Relaxed structures: Sc3AlN4

In Sc3AlN4, one Al atom in 4 was replaced by Ge, Cd or Hg. All runs used one cell of 32 atoms, in which the atoms and the lattice relaxed.

Ge substituting for Al in Sc3AlN4 (R-3m), 1 in 4, relaxed in r2SCAN (VASP):
{"group": "R-3m", "cell": {"a": 6.225, "c": 30.532}, "sites": [["Al", "9e", 0, 0.5, 0], ["Ge", "3a", 0, 0, 0], ["N", "6c", 0, 0, 0.1232], ["N", "6c", 0, 0, 0.3701], ["N", "18h", 0.0006, 0.5003, 0.8769], ["N", "18h", 0.0008, 0.5004, 0.6304], ["Sc", "3b", 0, 0, 0.5], ["Sc", "6c", 0, 0, 0.2519], ["Sc", "9d", 0, 0.5, 0.5], ["Sc", "18h", 0.0017, 0.5008, 0.2521]]}

Cd substituting for Al in Sc3AlN4 (R-3m), 1 in 4, relaxed in r2SCAN (VASP):
{"group": "R-3m", "cell": {"a": 6.31, "c": 30.572}, "sites": [["Al", "9d", 0, 0.5, 0.5], ["Cd", "3b", 0, 0, 0.5], ["N", "6c", 0, 0, 0.1291], ["N", "6c", 0, 0, 0.3769], ["N", "18h", 0.002, 0.501, 0.6243], ["N", "18h", 0.0228, 0.5114, 0.8727], ["Sc", "3a", 0, 0, 0], ["Sc", "6c", 0, 0, 0.2488], ["Sc", "9e", 0, 0.5, 0], ["Sc", "18h", 0.0002, 0.5001, 0.7532]]}

Cd substituting for Al in Sc3AlN4 (R-3m), 1 in 4, relaxed in PBEsol (VASP):
{"group": "R-3m", "cell": {"a": 6.274, "c": 30.347}, "sites": [["Al", "9e", 0, 0.5, 0], ["Cd", "3a", 0, 0, 0], ["N", "6c", 0, 0, 0.1231], ["N", "6c", 0, 0, 0.3711], ["N", "18h", 0.002, 0.501, 0.1244], ["N", "18h", 0.0224, 0.5112, 0.373], ["Sc", "3b", 0, 0, 0.5], ["Sc", "6c", 0, 0, 0.251], ["Sc", "9d", 0, 0.5, 0.5], ["Sc", "18h", 0.0002, 0.5001, 0.7469]]}

Hg substituting for Al in Sc3AlN4 (R-3m), 1 in 4, spin-polarized, relaxed in r2SCAN (VASP):
{"group": "R-3m", "cell": {"a": 6.326, "c": 30.562}, "sites": [["Al", "9e", 0, 0.5, 0], ["Hg", "3a", 0, 0, 0], ["N", "6c", 0, 0, 0.1229], ["N", "6c", 0, 0, 0.3713], ["N", "18h", 0.0019, 0.501, 0.1243], ["N", "18h", 0.0269, 0.5135, 0.3725], ["Sc", "3b", 0, 0, 0.5], ["Sc", "6c", 0, 0, 0.2505], ["Sc", "9d", 0, 0.5, 0.5], ["Sc", "18h", 0.0007, 0.5004, 0.2531]]}
